Relaxed structures: CoFe

In CoFe, one Fe atom in 16 was replaced by As, Ag or Cd. All runs used one cell of 32 atoms, in which the atoms and the lattice relaxed.

As substituting for Fe in CoFe (Pm-3m), 1 in 16, spin-polarized, relaxed in r2SCAN:
{"group": "Fm-3m", "cell": {"a": 11.373}, "sites": [["As", "4a", 0, 0, 0], ["Co", "32f", 0.125, 0.125, 0.375], ["Co", "32f", 0.1259, 0.1259, 0.1259], ["Fe", "4b", 0, 0, 0.5], ["Fe", "8c", 0.25, 0.25, 0.25], ["Fe", "24d", 0, 0.25, 0.25], ["Fe", "24e", 0, 0, 0.2516]]}

As substituting for Fe in CoFe (Pm-3m), 1 in 16, spin-polarized, relaxed in PBEsol:
{"group": "Fm-3m", "cell": {"a": 11.217}, "sites": [["As", "4a", 0, 0, 0], ["Co", "32f", 0.1248, 0.1248, 0.1248], ["Co", "32f", 0.1256, 0.1256, 0.3744], ["Fe", "4b", 0, 0, 0.5], ["Fe", "8c", 0.25, 0.25, 0.25], ["Fe", "24d", 0, 0.25, 0.25], ["Fe", "24e", 0, 0, 0.2541]]}

Ag substituting for Fe in CoFe (Pm-3m), 1 in 16, spin-polarized, relaxed in r2SCAN:
{"group": "Fm-3m", "cell": {"a": 11.391}, "sites": [["Ag", "4a", 0, 0, 0], ["Co", "32f", 0.1242, 0.1242, 0.3758], ["Co", "32f", 0.1298, 0.1298, 0.1298], ["Fe", "4b", 0, 0, 0.5], ["Fe", "8c", 0.25, 0.25, 0.25], ["Fe", "24d", 0, 0.25, 0.25], ["Fe", "24e", 0, 0, 0.2484]]}

Ag substituting for Fe in CoFe (Pm-3m), 1 in 16, spin-polarized, relaxed in PBEsol:
{"group": "Fm-3m", "cell": {"a": 11.26}, "sites": [["Ag", "4a", 0, 0, 0], ["Co", "32f", 0.1242, 0.1242, 0.3758], ["Co", "32f", 0.1298, 0.1298, 0.1298], ["Fe", "4b", 0, 0, 0.5], ["Fe", "8c", 0.25, 0.25, 0.25], ["Fe", "24d", 0, 0.25, 0.25], ["Fe", "24e", 0, 0, 0.2488]]}

Cd substituting for Fe in CoFe (Pm-3m), 1 in 16, spin-polarized, relaxed in r2SCAN:
{"group": "Fm-3m", "cell": {"a": 11.419}, "sites": [["Cd", "4a", 0, 0, 0], ["Co", "32f", 0.1242, 0.1242, 0.3758], ["Co", "32f", 0.1299, 0.1299, 0.1299], ["Fe", "4b", 0, 0, 0.5], ["Fe", "8c", 0.25, 0.25, 0.25], ["Fe", "24d", 0, 0.25, 0.25], ["Fe", "24e", 0, 0, 0.25]]}

Cd substituting for Fe in CoFe (Pm-3m), 1 in 16, spin-polarized, relaxed in PBEsol:
{"group": "Fm-3m", "cell": {"a": 11.277}, "sites": [["Cd", "4a", 0, 0, 0], ["Co", "32f", 0.1244, 0.1244, 0.3756], ["Co", "32f", 0.1299, 0.1299, 0.1299], ["Fe", "4b", 0, 0, 0.5], ["Fe", "8c", 0.25, 0.25, 0.25], ["Fe", "24d", 0, 0.25, 0.25], ["Fe", "24e", 0, 0, 0.2506]]}

Cd substituting for Fe in CoFe (Pm-3m), 1 in 16, spin-polarized, relaxed in r2SCAN+rVV10:
{"group": "Fm-3m", "cell": {"a": 11.379}, "sites": [["Cd", "4a", 0, 0, 0], ["Co", "32f", 0.1243, 0.1243, 0.3757], ["Co", "32f", 0.1299, 0.1299, 0.1299], ["Fe", "4b", 0, 0, 0.5], ["Fe", "8c", 0.25, 0.25, 0.25], ["Fe", "24d", 0, 0.25, 0.25], ["Fe", "24e", 0, 0, 0.2499]]}
